PdCuSn6 (P-1)

This crystal was built from PdNiSn6 (P-1) by replacing Ni by Cu.

How was it computed?
The geometry is from PBEsol (420 eV cutoff) under symmetry constraints. Values from the hybrid HSE06 and the machine-learned potential PET-OMat-S follow a separate relaxation.

Computing times, on virtual CPUs of a shared AMD EPYC server
Method | k-points | One run
PBEsol | 8×8×7 | 2.3 min on 2 CPUs
HSE06 | 7×7×6 | 2.3 min on 8 CPUs
PET-OMat-S | n/a | under 1 s on 1 CPU
One run is the wall time to compute the 8-atom cell from scratch, at fixed geometry with those k-points, plus any analysis of its bands, orbitals and charges, which differs between methods.

The cell's proportions changed by 29% as it relaxed. The relaxed crystal lies within 0.1 Å of the higher symmetry R-3. In a test of crystals so near a higher symmetry, about one in twenty had stopped over 1 meV per atom short of its minimum. HSE06 tends to make a metal's bands too wide and its moments too large, so a GGA is often nearer to measurement. The density of states is a broadened average over interpolated bands, and can be 20% or more from the value at the Fermi level itself.

What does the calculation predict?
Property | PBEsol | HSE06 | PET-OMat-S
Formation energy (eV/atom) | −0.104 | −0.034 | −0.075
Volume per atom (Å³) | 23.33 | 23.86 | 24.45
Bulk modulus (GPa) | n/a | n/a | 55
Density of states at E_F (states/eV per atom) | 0.41 | 0.34 | n/a
Highest phonon at Γ (cm⁻¹) | 204 | n/a | 169

It has no band gap in PBEsol, and the states at the Fermi level are mainly Sn p. It has none in HSE06 either. r2SCAN in a DFT program has no result, as its relaxation didn't settle in 14 steps.

What is known of its stability?
At 0 K, PBEsol finds no imaginary vibration at the zone centre.

Where are the atoms?
Triclinic, P-1 (No. 2), with a = 6.353 Å, b = 6.357 Å, c = 6.459 Å, α = 60.8°, β = 60.8°, γ = 60.0°
Cu 1a (0, 0, 0)
Pd 1h (1/2, 1/2, 1/2)
Sn 2i (0.966, 0.247, 0.248), 2i (0.248, 0.541, 0.245), 2i (0.458, 0.036, 0.753)